Relaxed structures: InGa2As3

In InGa2As3, one As atom in 18 (next to 4 Ga) was replaced by Ge, Se or Te. All runs used one cell of 36 atoms, in which the atoms and the lattice relaxed.

InGa2As3 (P31m), relaxed in r2SCAN+D3(BJ)-ATM (our DFT code):
{"group": "P31m", "cell": {"a": 7.072, "c": 6.729}, "sites": [["As", "1a", 0, 0, 0.3665], ["As", "2b", "1/3", "2/3", 0.3921], ["As", "3c", 0, 0.6842, 0.8638], ["Ga", "1a", 0, 0, 0.999], ["Ga", "3c", 0, 0.672, 0.4998], ["In", "2b", "1/3", "2/3", 0.0017]]}

InGa2As3 (P31m), relaxed in OFR2 (VASP):
{"group": "P31m", "cell": {"a": 7.064, "c": 6.718}, "sites": [["As", "1a", 0, 0, 0.3669], ["As", "2b", "1/3", "2/3", 0.3921], ["As", "3c", 0, 0.6842, 0.8638], ["Ga", "1a", 0, 0, 0.9993], ["Ga", "3c", 0, 0.6714, 0.4997], ["In", "2b", "1/3", "2/3", 0.0016]]}

Ge substituting for As (next to 4 Ga) in InGa2As3 (P31m), 1 in 18, relaxed in r2SCAN (our DFT code):
{"group": "R3m", "cell": {"a": 12.29, "c": 20.285}, "sites": [["As", "3a", 0, 0, 0.5447], ["As", "3a", 0, 0, 0.8776], ["As", "9b", 0.1047, 0.2094, 0.3797], ["As", "9b", 0.1055, 0.211, 0.7121], ["As", "9b", 0.1058, 0.2116, 0.0452], ["As", "18c", 0.0008, 0.3334, 0.2024], ["Ga", "3a", 0, 0, 0.0002], ["Ga", "3a", 0, 0, 0.3314], ["Ga", "3a", 0, 0, 0.6672], ["Ga", "9b", 0.1072, 0.2143, 0.1671], ["Ga", "9b", 0.1096, 0.2193, 0.8338], ["Ga", "9b", 0.1098, 0.2197, 0.5007], ["Ge", "3a", 0, 0, 0.2113], ["In", "18c", 0.0003, 0.3327, 0.3323]]}

Ge substituting for As (next to 4 Ga) in InGa2As3 (P31m), 1 in 18, relaxed in PBEsol (our DFT code):
{"group": "R3m", "cell": {"a": 12.26, "c": 20.221}, "sites": [["As", "3a", 0, 0, 0.5446], ["As", "3a", 0, 0, 0.8775], ["As", "9b", 0.1047, 0.2095, 0.3798], ["As", "9b", 0.1056, 0.2113, 0.7121], ["As", "9b", 0.1059, 0.2118, 0.0452], ["As", "18c", 0, 0.3343, 0.869], ["Ga", "3a", 0, 0, 0.0001], ["Ga", "3a", 0, 0, 0.3313], ["Ga", "3a", 0, 0, 0.6671], ["Ga", "9b", 0.1072, 0.2145, 0.1672], ["Ga", "9b", 0.1097, 0.2194, 0.8339], ["Ga", "9b", 0.1099, 0.2198, 0.5009], ["Ge", "3a", 0, 0, 0.2112], ["In", "18c", 0.0004, 0.3326, 0.3322]]}

Ge substituting for As (next to 4 Ga) in InGa2As3 (P31m), 1 in 18, relaxed in r2SCAN+D3(BJ)-ATM (our DFT code):
{"group": "R3m", "cell": {"a": 12.24, "c": 20.211}, "sites": [["As", "3a", 0, 0, 0.5447], ["As", "3a", 0, 0, 0.8776], ["As", "9b", 0.1047, 0.2094, 0.3798], ["As", "9b", 0.1055, 0.211, 0.7122], ["As", "9b", 0.1058, 0.2116, 0.0452], ["As", "18c", 0.0009, 0.3334, 0.2023], ["Ga", "3a", 0, 0, 0.0001], ["Ga", "3a", 0, 0, 0.3313], ["Ga", "3a", 0, 0, 0.6672], ["Ga", "9b", 0.1072, 0.2144, 0.1671], ["Ga", "9b", 0.1096, 0.2193, 0.8338], ["Ga", "9b", 0.1098, 0.2196, 0.5007], ["Ge", "3a", 0, 0, 0.2113], ["In", "18c", 0.0003, 0.3326, 0.3322]]}

Ge substituting for As (next to 4 Ga) in InGa2As3 (P31m), 1 in 18, relaxed in OFR2 (VASP):
{"group": "R3m", "cell": {"a": 12.224, "c": 20.178}, "sites": [["As", "3a", 0, 0, 0.5446], ["As", "3a", 0, 0, 0.8775], ["As", "9b", 0.1046, 0.2093, 0.3798], ["As", "9b", 0.1055, 0.2111, 0.7122], ["As", "9b", 0.1058, 0.2116, 0.0453], ["As", "18c", 0, 0.3343, 0.869], ["Ga", "3a", 0, 0, 0.331], ["Ga", "3a", 0, 0, 0.6671], ["Ga", "3a", 0, 0, 0], ["Ga", "9b", 0.107, 0.2141, 0.1672], ["Ga", "9b", 0.1099, 0.2197, 0.8339], ["Ga", "9b", 0.11, 0.22, 0.5008], ["Ge", "3a", 0, 0, 0.2111], ["In", "18c", 0.0003, 0.3326, 0.3322]]}

Ge substituting for As (next to 4 Ga) in InGa2As3 (P31m), 1 in 18, relaxed in HSE06 (our DFT code):
{"group": "R3m", "cell": {"a": 12.31, "c": 20.356}, "sites": [["As", "3a", 0, 0, 0.5446], ["As", "3a", 0, 0, 0.8775], ["As", "9b", 0.105, 0.21, 0.3798], ["As", "9b", 0.1058, 0.2115, 0.7121], ["As", "9b", 0.106, 0.2121, 0.045], ["As", "18c", 0.0009, 0.3334, 0.2028], ["Ga", "3a", 0, 0, 0.3313], ["Ga", "3a", 0, 0, 0.667], ["Ga", "3a", 0, 0, 0.9999], ["Ga", "9b", 0.1074, 0.2148, 0.1668], ["Ga", "9b", 0.1097, 0.2195, 0.8337], ["Ga", "9b", 0.1099, 0.2199, 0.5006], ["Ge", "3a", 0, 0, 0.2113], ["In", "18c", 0.0005, 0.3326, 0.3322]]}

Se substituting for As (next to 4 Ga) in InGa2As3 (P31m), 1 in 18, relaxed in r2SCAN (our DFT code):
{"group": "R3m", "cell": {"a": 12.396, "c": 20.229}, "sites": [["As", "3a", 0, 0, 0.5435], ["As", "3a", 0, 0, 0.8778], ["As", "9b", 0.1049, 0.2098, 0.7115], ["As", "9b", 0.1054, 0.2108, 0.0449], ["As", "9b", 0.1061, 0.2122, 0.3782], ["As", "18c", 0.0011, 0.3342, 0.536], ["Ga", "3a", 0, 0, 0.001], ["Ga", "3a", 0, 0, 0.3388], ["Ga", "3a", 0, 0, 0.6665], ["Ga", "9b", 0.1043, 0.5521, 0.8324], ["Ga", "9b", 0.109, 0.218, 0.8333], ["Ga", "9b", 0.1092, 0.2185, 0.5005], ["In", "18c", 0.0003, 0.3342, 0.3333], ["Se", "3a", 0, 0, 0.2104]]}

Se substituting for As (next to 4 Ga) in InGa2As3 (P31m), 1 in 18, relaxed in PBEsol (our DFT code):
{"group": "R3m", "cell": {"a": 12.367, "c": 20.157}, "sites": [["As", "3a", 0, 0, 0.5432], ["As", "3a", 0, 0, 0.8776], ["As", "9b", 0.1049, 0.2098, 0.7114], ["As", "9b", 0.1054, 0.2109, 0.0449], ["As", "9b", 0.1062, 0.2124, 0.3781], ["As", "18c", 0.0013, 0.3344, 0.536], ["Ga", "3a", 0, 0, 0.0008], ["Ga", "3a", 0, 0, 0.3382], ["Ga", "3a", 0, 0, 0.6662], ["Ga", "9b", 0.1046, 0.5523, 0.8327], ["Ga", "9b", 0.109, 0.218, 0.8335], ["Ga", "9b", 0.1092, 0.2185, 0.5006], ["In", "18c", 0.0003, 0.3343, 0.3333], ["Se", "3a", 0, 0, 0.2102]]}

Se substituting for As (next to 4 Ga) in InGa2As3 (P31m), 1 in 18, relaxed in r2SCAN+D3(BJ)-ATM (our DFT code):
{"group": "R3m", "cell": {"a": 12.347, "c": 20.15}, "sites": [["As", "3a", 0, 0, 0.5434], ["As", "3a", 0, 0, 0.8778], ["As", "9b", 0.1049, 0.2097, 0.7115], ["As", "9b", 0.1053, 0.2107, 0.045], ["As", "9b", 0.1061, 0.2121, 0.3782], ["As", "18c", 0.0012, 0.3343, 0.536], ["Ga", "3a", 0, 0, 0.0009], ["Ga", "3a", 0, 0, 0.3385], ["Ga", "3a", 0, 0, 0.6664], ["Ga", "9b", 0.1044, 0.5522, 0.8325], ["Ga", "9b", 0.109, 0.2179, 0.8333], ["Ga", "9b", 0.1092, 0.2185, 0.5005], ["In", "18c", 0.0003, 0.3343, 0.3332], ["Se", "3a", 0, 0, 0.2104]]}

Se substituting for As (next to 4 Ga) in InGa2As3 (P31m), 1 in 18, relaxed in OFR2 (VASP):
{"group": "R3m", "cell": {"a": 12.331, "c": 20.116}, "sites": [["As", "3a", 0, 0, 0.5433], ["As", "3a", 0, 0, 0.8776], ["As", "9b", 0.1049, 0.2097, 0.7115], ["As", "9b", 0.1053, 0.2107, 0.0449], ["As", "9b", 0.1061, 0.2122, 0.3783], ["As", "18c", 0.0011, 0.3343, 0.536], ["Ga", "3a", 0, 0, 0.0007], ["Ga", "3a", 0, 0, 0.3383], ["Ga", "3a", 0, 0, 0.6663], ["Ga", "9b", 0.1046, 0.5523, 0.8325], ["Ga", "9b", 0.1091, 0.2183, 0.8334], ["Ga", "9b", 0.1094, 0.2188, 0.5007], ["In", "18c", 0.0003, 0.3343, 0.3333], ["Se", "3a", 0, 0, 0.2102]]}

Se substituting for As (next to 4 Ga) in InGa2As3 (P31m), 1 in 18, relaxed in HSE06 (our DFT code):
{"group": "R3m", "cell": {"a": 12.401, "c": 20.274}, "sites": [["As", "3a", 0, 0, 0.5434], ["As", "3a", 0, 0, 0.8776], ["As", "9b", 0.1052, 0.2104, 0.7114], ["As", "9b", 0.1054, 0.2108, 0.0449], ["As", "9b", 0.1064, 0.2128, 0.3781], ["As", "18c", 0.0014, 0.3345, 0.5362], ["Ga", "3a", 0, 0, 0.0004], ["Ga", "3a", 0, 0, 0.3387], ["Ga", "3a", 0, 0, 0.6662], ["Ga", "9b", 0.1055, 0.5527, 0.8328], ["Ga", "9b", 0.1089, 0.2179, 0.8333], ["Ga", "9b", 0.1094, 0.2188, 0.5005], ["In", "18c", 0.0009, 0.3335, 0.6664], ["Se", "3a", 0, 0, 0.2113]]}

Te substituting for As (next to 4 Ga) in InGa2As3 (P31m), 1 in 18, relaxed in r2SCAN (our DFT code):
{"group": "R3m", "cell": {"a": 12.444, "c": 20.31}, "sites": [["As", "3a", 0, 0, 0.5438], ["As", "3a", 0, 0, 0.8781], ["As", "9b", 0.1048, 0.2096, 0.7115], ["As", "9b", 0.1061, 0.2122, 0.0432], ["As", "9b", 0.1069, 0.2138, 0.3799], ["As", "18c", 0.0031, 0.3345, 0.5359], ["Ga", "3a", 0, 0, 0.0011], ["Ga", "3a", 0, 0, 0.3451], ["Ga", "3a", 0, 0, 0.6665], ["Ga", "9b", 0.0943, 0.5471, 0.8299], ["Ga", "9b", 0.1084, 0.2168, 0.8332], ["Ga", "9b", 0.1093, 0.2187, 0.5017], ["In", "18c", 0.0014, 0.3347, 0.3329], ["Te", "3a", 0, 0, 0.2105]]}

Te substituting for As (next to 4 Ga) in InGa2As3 (P31m), 1 in 18, relaxed in PBEsol (our DFT code):
{"group": "R3m", "cell": {"a": 12.413, "c": 20.233}, "sites": [["As", "3a", 0, 0, 0.5435], ["As", "3a", 0, 0, 0.878], ["As", "9b", 0.1048, 0.2097, 0.7114], ["As", "9b", 0.1061, 0.2122, 0.0432], ["As", "9b", 0.1071, 0.2141, 0.3797], ["As", "18c", 0.0033, 0.3348, 0.5359], ["Ga", "3a", 0, 0, 0.001], ["Ga", "3a", 0, 0, 0.3447], ["Ga", "3a", 0, 0, 0.6662], ["Ga", "9b", 0.0945, 0.5473, 0.8302], ["Ga", "9b", 0.1084, 0.2168, 0.8334], ["Ga", "9b", 0.1094, 0.2187, 0.5018], ["In", "18c", 0, 0.332, 0.6663], ["Te", "3a", 0, 0, 0.2103]]}

Te substituting for As (next to 4 Ga) in InGa2As3 (P31m), 1 in 18, relaxed in r2SCAN+D3(BJ)-ATM (our DFT code):
{"group": "R3m", "cell": {"a": 12.394, "c": 20.23}, "sites": [["As", "3a", 0, 0, 0.5438], ["As", "3a", 0, 0, 0.8781], ["As", "9b", 0.1048, 0.2096, 0.7116], ["As", "9b", 0.106, 0.2121, 0.0433], ["As", "9b", 0.1069, 0.2138, 0.3799], ["As", "18c", 0.0031, 0.3346, 0.5358], ["Ga", "3a", 0, 0, 0.001], ["Ga", "3a", 0, 0, 0.345], ["Ga", "3a", 0, 0, 0.6664], ["Ga", "9b", 0.0943, 0.5472, 0.8299], ["Ga", "9b", 0.1084, 0.2167, 0.8333], ["Ga", "9b", 0.1093, 0.2187, 0.5017], ["In", "18c", 0.0014, 0.3347, 0.3329], ["Te", "3a", 0, 0, 0.2105]]}

Te substituting for As (next to 4 Ga) in InGa2As3 (P31m), 1 in 18, relaxed in OFR2 (VASP):
{"group": "R3m", "cell": {"a": 12.373, "c": 20.189}, "sites": [["As", "3a", 0, 0, 0.5436], ["As", "3a", 0, 0, 0.8779], ["As", "9b", 0.1048, 0.2096, 0.7115], ["As", "9b", 0.1059, 0.2119, 0.0432], ["As", "9b", 0.107, 0.214, 0.38], ["As", "18c", 0.003, 0.3349, 0.5359], ["Ga", "3a", 0, 0, 0.0007], ["Ga", "3a", 0, 0, 0.345], ["Ga", "3a", 0, 0, 0.6662], ["Ga", "9b", 0.0951, 0.5475, 0.83], ["Ga", "9b", 0.1084, 0.2169, 0.8332], ["Ga", "9b", 0.1095, 0.2191, 0.502], ["In", "18c", 0.0013, 0.3346, 0.3329], ["Te", "3a", 0, 0, 0.2106]]}
